Relaxed structures: Ba2TiRuO6

In Ba2TiRuO6, every Ti atom was replaced by Zr or Sn. Each began in the structure of Ba2TiRuO6, and the atoms and the lattice relaxed within its symmetry.

Ba2ZrRuO6 (Fm-3m), held on the lattice of Ba2TiRuO6, spin-polarized, relaxed in PBEsol:
{"group": "Fm-3m", "cell": {"a": 7.937}, "sites": [["Ba", "8c", 0.25, 0.25, 0.25], ["O", "24e", 0, 0, 0.2442], ["Ru", "4a", 0, 0, 0], ["Zr", "4b", 0, 0, 0.5]]}
